Computed properties of VMo2TaO8 (P3m1)

This crystal was modelled from VMo2TaS8 (P3m1; itself made from MoS2 by substitution) by replacing S by O.

Method
Structure relaxed by r2SCAN+rVV10 in the program VASP. Relaxed separately: rev-vdW-DF2 (VASP).

Computing times, on virtual CPUs of a shared Intel Xeon server
Method | k-points | One run
r2SCAN+rVV10 (VASP) | 13×13×2 | 4.6 min on 16 CPUs
rev-vdW-DF2 (VASP) | 13×13×2 | 2 min on 16 CPUs
r2SCAN-L (VASP) | 13×13×2 | 5.4 min on 4 CPUs
One run is the wall time to compute the 12-atom cell from scratch, at fixed geometry with those k-points, plus any analysis of its bands, orbitals and charges, which differs between methods.

r2SCAN+rVV10 tends to overstate a metal's moments. r2SCAN+rVV10 often misses the gap of magnetic compounds like this one. The density of states is a broadened average over interpolated bands, and can be 20% or more from the value at the Fermi level itself. The spins were started parallel, and another order may lie lower. A review of the runs doubts the density of states from r2SCAN+rVV10 (VASP), as the average over energy may be far from the value at the Fermi level itself, and can even change the other way.

Properties
Formation energy (eV/atom): r2SCAN+rVV10 gives −2.239, rev-vdW-DF2 gives −2.189
Spin moment per atom (μB): r2SCAN+rVV10 gives 0.14, rev-vdW-DF2 gives 0.09
Volume per atom (Å³): r2SCAN+rVV10 gives 11.29, rev-vdW-DF2 gives 11.48
Density of states within 0.4 eV of E_F (states/eV per atom): r2SCAN+rVV10 gives 0.18, rev-vdW-DF2 gives 0.27

It has no band gap in r2SCAN+rVV10, and the states at the Fermi level are mainly V d and Ta d. The hybrid HSE06 in the program VASP has no result, as it failed a test of convergence.

Structure
The crystal is trigonal (P3m1). Its primitive cell in extended XYZ format, in Å:
12
Lattice="2.8354 0 0 -1.4177 2.4556 0 0 0 19.4612" pbc="T T T"
O 1.418 0.819 6.167
O 0 1.637 3.692
O 1.418 0.819 8.396
O 0 1.637 1.273
O 1.418 0.819 15.83
O 0 1.637 13.334
O 1.418 0.819 18.252
O 0 1.637 10.902
V 0 1.637 7.281
Mo 1.418 0.819 2.485
Mo 0 1.637 17.041
Ta 1.418 0.819 12.114